Relaxed structures: GeS

The amount of N in a sheet of GeS was varied, by putting it in place of one S atom in cells of 54, 32 and 18 atoms. In each cell the atoms and the in-plane lattice relaxed.

A sheet of GeS, relaxed in LDA (VASP):
2
Lattice="3.3881 0 0 -1.694 2.9342 0 0 0 14.3404" pbc="T T F"
Ge 0 0 6.485
S 0 1.956 7.855

A sheet of GeS, relaxed in rMS-RPBEl (VASP):
2
Lattice="3.4719 0 0 -1.736 3.0068 0 0 0 14.3404" pbc="T T F"
Ge 0 0 6.494
S 0 2.005 7.847

A sheet of GeS, relaxed in r2SCAN+rVV10 (our DFT code):
2
Lattice="3.4395 0 0 -1.7197 2.9787 0 0 0 14.3404" pbc="T T F"
Ge 0 0 6.498
S 0 1.986 7.843

N substituting for S in a sheet of GeS, 3.7% N, relaxed in r2SCAN (our DFT code):
54
Lattice="0 17.8688 0 -15.4749 -8.9344 0 0 0 14.3404" pbc="T T F"
Ge -13.867 -6.021 6.39
Ge 0 0.129 6.39
Ge -1.608 2.914 6.39
Ge -10.354 -5.959 6.498
Ge -12.057 -3.009 6.498
Ge -5.17 -2.979 6.546
Ge -13.76 0.01 6.546
Ge -6.884 -0.009 6.546
Ge -3.471 -0.019 6.467
Ge -5.121 2.975 6.498
Ge -3.418 5.926 6.498
Ge -13.771 5.99 6.498
Ge -10.305 5.955 6.546
Ge 0 5.993 6.467
Ge -12.004 8.916 6.467
Ge -8.591 8.925 6.546
Ge -1.715 8.945 6.546
Ge -1.704 14.925 6.498
Ge -8.604 -2.982 6.553
Ge -10.325 -0.01 6.555
Ge -12.041 2.99 6.555
Ge -8.585 2.976 6.555
Ge -6.871 5.952 6.553
Ge -5.15 8.924 6.555
Ge -6.89 11.911 6.555
Ge -3.434 11.924 6.555
Ge 0 11.921 6.553
N 0 1.985 6.995
S -12.129 -6.971 7.783
S -13.821 -4.04 7.783
S -1.692 -0.901 7.783
S -3.346 1.963 7.783
S -1.654 4.894 7.783
S -13.783 8.033 7.783
S -10.35 -3.99 7.863
S -6.886 -3.976 7.903
S -12.06 -1.028 7.874
S -8.606 -0.998 7.903
S -5.152 -0.989 7.88
S -13.755 1.995 7.903
S -10.317 1.985 7.897
S -6.835 1.982 7.874
S -5.125 4.944 7.863
S -12.054 5.002 7.874
S -8.589 4.959 7.903
S -10.323 7.945 7.88
S -6.869 7.937 7.903
S -3.415 7.907 7.874
S 0 7.934 7.88
S -8.64 10.916 7.874
S -5.158 10.92 7.897
S -1.719 10.93 7.903
S -3.421 13.936 7.874
S 0 13.937 7.863

N substituting for S in a sheet of GeS, 3.7% N, relaxed in PBEsol (our DFT code):
54
Lattice="0 17.6494 0 -15.2848 -8.8247 0 0 0 14.3404" pbc="T T F"
Ge -13.671 -5.932 6.391
Ge 0 0.098 6.391
Ge -1.614 2.893 6.391
Ge -10.231 -5.89 6.49
Ge -11.915 -2.974 6.49
Ge -8.498 -2.945 6.534
Ge -5.107 -2.94 6.533
Ge -13.594 0.01 6.533
Ge -10.2 -0.014 6.533
Ge -6.798 -0.011 6.533
Ge -3.434 -0.021 6.469
Ge -8.474 2.94 6.533
Ge -5.053 2.935 6.49
Ge -11.895 2.957 6.533
Ge -13.601 5.922 6.49
Ge -10.178 5.885 6.533
Ge -6.787 5.879 6.534
Ge -3.37 5.851 6.49
Ge 0 5.926 6.469
Ge -11.851 8.803 6.469
Ge -8.487 8.813 6.533
Ge -5.085 8.811 6.533
Ge -1.691 8.834 6.533
Ge -6.81 11.765 6.533
Ge -3.389 11.782 6.533
Ge 0 11.774 6.534
Ge -1.683 14.747 6.49
N 0 1.961 6.978
S -11.977 -6.886 7.812
S -13.65 -3.987 7.812
S -1.673 -0.893 7.812
S -3.308 1.939 7.812
S -1.635 4.837 7.812
S -13.611 7.932 7.812
S -10.22 -3.939 7.871
S -6.802 -3.929 7.907
S -11.911 -1.014 7.882
S -8.502 -0.985 7.907
S -5.093 -0.979 7.899
S -13.585 1.972 7.907
S -10.19 1.961 7.892
S -6.752 1.958 7.882
S -11.906 4.939 7.882
S -8.483 4.896 7.907
S -5.065 4.885 7.871
S -10.192 7.846 7.899
S -6.783 7.84 7.907
S -3.374 7.81 7.882
S 0 7.841 7.899
S -8.532 10.783 7.882
S -5.095 10.786 7.892
S -1.7 10.797 7.907
S -3.379 13.764 7.882
S 0 13.762 7.871

N substituting for S in a sheet of GeS, 6.25% N, relaxed in r2SCAN (our DFT code):
32
Lattice="13.7117 0 0 -6.8559 11.8747 0 0 0 14.3404" pbc="T T F"
Ge 0 0.121 6.443
Ge -1.609 2.908 6.443
Ge 1.609 2.908 6.443
Ge 5.117 2.968 6.527
Ge 8.595 2.968 6.527
Ge -3.415 5.916 6.527
Ge 3.415 5.916 6.527
Ge 6.856 5.937 6.547
Ge 0 5.978 6.516
Ge -5.154 8.928 6.527
Ge 5.154 8.928 6.527
Ge -3.392 11.854 6.516
Ge 3.392 11.854 6.516
Ge -1.701 8.914 6.577
Ge 1.701 8.914 6.577
Ge 0 11.859 6.577
N 0 1.979 7.049
S 3.35 1.961 7.831
S 10.361 1.961 7.831
S -1.659 4.89 7.831
S 1.659 4.89 7.831
S -5.165 10.962 7.831
S 5.165 10.962 7.831
S 6.856 1.985 7.882
S 5.129 4.94 7.885
S 8.583 4.94 7.885
S -3.433 7.914 7.882
S 0 7.908 7.932
S 3.433 7.914 7.882
S 6.856 7.931 7.885
S -1.721 10.889 7.932
S 1.721 10.889 7.932

N substituting for S in a sheet of GeS, 6.25% N, relaxed in PBEsol (our DFT code):
32
Lattice="13.5439 0 0 -6.772 11.7294 0 0 0 14.3404" pbc="T T F"
Ge 0 0.09 6.42
Ge -1.615 2.887 6.42
Ge 1.615 2.887 6.42
Ge 5.057 2.933 6.516
Ge 8.487 2.933 6.516
Ge -3.376 5.846 6.516
Ge 3.376 5.846 6.516
Ge 0 5.919 6.504
Ge 6.772 5.865 6.537
Ge -5.09 8.816 6.516
Ge 5.09 8.816 6.516
Ge -3.339 11.702 6.504
Ge 3.339 11.702 6.504
Ge -1.675 8.807 6.578
Ge 1.675 8.807 6.578
Ge 0 11.709 6.578
N 0 1.955 7.008
S 3.31 1.937 7.84
S 10.234 1.937 7.84
S -1.639 4.831 7.84
S 1.639 4.831 7.84
S -5.101 10.827 7.84
S 5.101 10.827 7.84
S 6.772 1.962 7.898
S 5.067 4.88 7.898
S 8.477 4.88 7.898
S -3.392 7.816 7.898
S 3.392 7.816 7.898
S 6.772 7.833 7.898
S 0 7.81 7.959
S -1.701 10.757 7.959
S 1.701 10.757 7.959

N substituting for S in a sheet of GeS, 11.1% N, relaxed in r2SCAN (our DFT code):
18
Lattice="10.2238 0 0 -5.1119 8.8541 0 0 0 14.3404" pbc="T T F"
Ge 0 0.109 6.499
Ge -1.61 2.897 6.499
Ge 1.61 2.897 6.499
Ge 5.112 2.953 6.547
Ge 3.409 5.902 6.547
Ge 6.814 5.902 6.547
Ge 0 5.942 6.56
Ge -1.67 8.834 6.56
Ge 1.67 8.834 6.56
N 0 1.968 7.101
S 3.358 1.952 7.879
S 6.866 1.952 7.879
S -1.665 4.884 7.879
S 1.665 4.884 7.879
S 5.112 4.919 7.907
S -3.419 7.921 7.879
S 3.419 7.921 7.879
S 0 7.87 7.967

N substituting for S in a sheet of GeS, 11.1% N, relaxed in PBEsol (our DFT code):
18
Lattice="10.1024 0 0 -5.0512 8.7489 0 0 0 14.3404" pbc="T T F"
Ge 0 0.078 6.485
Ge -1.617 2.878 6.485
Ge 1.617 2.878 6.485
Ge 5.051 2.911 6.53
Ge -3.363 5.835 6.53
Ge 3.363 5.835 6.53
Ge 0 5.886 6.559
Ge -1.638 8.722 6.559
Ge 1.638 8.722 6.559
N 0 1.944 7.067
S 3.321 1.93 7.894
S 6.781 1.93 7.894
S -1.648 4.828 7.894
S 1.648 4.828 7.894
S 5.051 4.861 7.904
S -3.378 7.824 7.894
S 3.378 7.824 7.894
S 0 7.777 8.005

N substituting for S in a sheet of GeS, 11.1% N, relaxed in LDA (VASP):
18
Lattice="10.0369 0 0 -5.0185 8.6922 0 0 0 14.3404" pbc="T T F"
Ge 0 0.065 6.485
Ge -1.616 2.865 6.485
Ge 1.616 2.865 6.485
Ge 5.018 2.891 6.529
Ge -3.34 5.798 6.529
Ge 3.34 5.798 6.529
Ge 0 5.843 6.551
Ge -1.631 8.668 6.551
Ge 1.631 8.668 6.551
N 0 1.932 7.059
S 3.303 1.916 7.901
S 6.734 1.916 7.901
S -1.638 4.8 7.901
S 1.638 4.8 7.901
S 5.018 4.829 7.906
S -3.353 7.771 7.901
S 3.353 7.771 7.901
S 0 7.726 7.995

N substituting for S in a sheet of GeS, 11.1% N, relaxed in rMS-RPBEl (VASP):
18
Lattice="10.2873 0 0 -5.1436 8.9091 0 0 0 14.3404" pbc="T T F"
Ge 0 0.114 6.46
Ge -1.616 2.913 6.46
Ge 1.616 2.913 6.46
Ge 5.144 2.964 6.502
Ge -3.424 5.942 6.502
Ge 3.424 5.942 6.502
Ge 0 6.039 6.627
Ge -1.629 8.859 6.627
Ge 1.629 8.859 6.627
N 0 1.98 7.086
S 3.377 1.981 7.87
S 6.911 1.981 7.87
S -1.689 4.904 7.87
S 1.689 4.904 7.87
S 5.144 4.949 7.862
S -3.456 7.964 7.87
S 3.456 7.964 7.87
S 0 7.919 8.127

N substituting for S in a sheet of GeS, 11.1% N, relaxed in r2SCAN+rVV10 (our DFT code):
18
Lattice="10.1787 0 0 -5.0894 8.815 0 0 0 14.3404" pbc="T T F"
Ge 0 0.103 6.497
Ge -1.608 2.887 6.497
Ge 1.608 2.887 6.497
Ge 5.089 2.94 6.544
Ge 3.394 5.876 6.544
Ge 6.784 5.876 6.544
Ge 0 5.918 6.559
Ge -1.661 8.794 6.559
Ge 1.661 8.794 6.559
N 0 1.959 7.095
S 3.345 1.943 7.882
S 6.833 1.943 7.882
S -1.659 4.864 7.882
S 1.659 4.864 7.882
S 5.089 4.897 7.908
S -3.403 7.885 7.882
S 3.403 7.885 7.882
S 0 7.836 7.971
